Crystal record: Ti3MoN4 (R-3m)

The starting structure is that of TiN (Fm-3m), with 1/4 of the Ti replaced by Mo in one ordered arrangement.

Method
We optimised the atoms and lattice with plane-wave r2SCAN in VASP, keeping the symmetry. For comparison we relaxed it with PBEsol (VASP) and the machine-learned potential MACE-MPA-0.

Computing times, on virtual CPUs of a shared Intel Xeon server
Method | k-points | One run
r2SCAN (VASP) | 13×13×13 | 2.9 min on 6 CPUs
PBEsol (VASP) | 13×13×13 | 3.4 min on 6 CPUs
r2SCAN-L (VASP) | 13×13×13 | 1.7 min on 4 CPUs
rSCAN (VASP) | 13×13×13 | 4.1 min on 4 CPUs
MACE-MPA-0 | n/a | under 1 s on 1 CPU
One run is the wall time to compute the 8-atom cell from scratch, at fixed geometry with those k-points, plus any analysis of its bands, orbitals and charges, which differs between methods.

A machine-learned potential finds that this structure, once disturbed, distorts and gains at least 18 meV per atom. The density of states is a broadened average over interpolated bands, and can be 20% or more from the value at the Fermi level itself.

Structure
The crystal is trigonal (R-3m). Its primitive cell in POSCAR format:
Ti3MoN4
1.0
1.4955 -2.5942 0.0002
-2.9944 0.002 -0.0002
0.0019 1.7284 -9.9475
N Ti Mo
4 3 1
Direct
0.2435 0.6217 0.8652
0.7565 0.3783 0.1348
0.2505 0.1252 0.3757
0.7495 0.8748 0.6243
0.4971 0.2486 0.7457
0.5029 0.7514 0.2543
0 0.5 0.5
0 0 0

Properties
Method | Formation energy (eV/atom) | Volume per atom (Å³) | Bulk modulus (GPa) | Density of states at E_F (states/eV per atom)
r2SCAN | −1.546 | 9.66 | n/a | 0.46
PBEsol | −1.557 | 9.43 | n/a | 0.47
MACE-MPA-0 | −1.375 | 9.76 | 256 | n/a

It has no band gap in r2SCAN, and the states at the Fermi level are mainly Ti d and Mo d.

Stability
At 0 K, MACE-MPA-0 finds it unstable, with imaginary vibration in a supercell of 32 atoms (down to 105i cm⁻¹).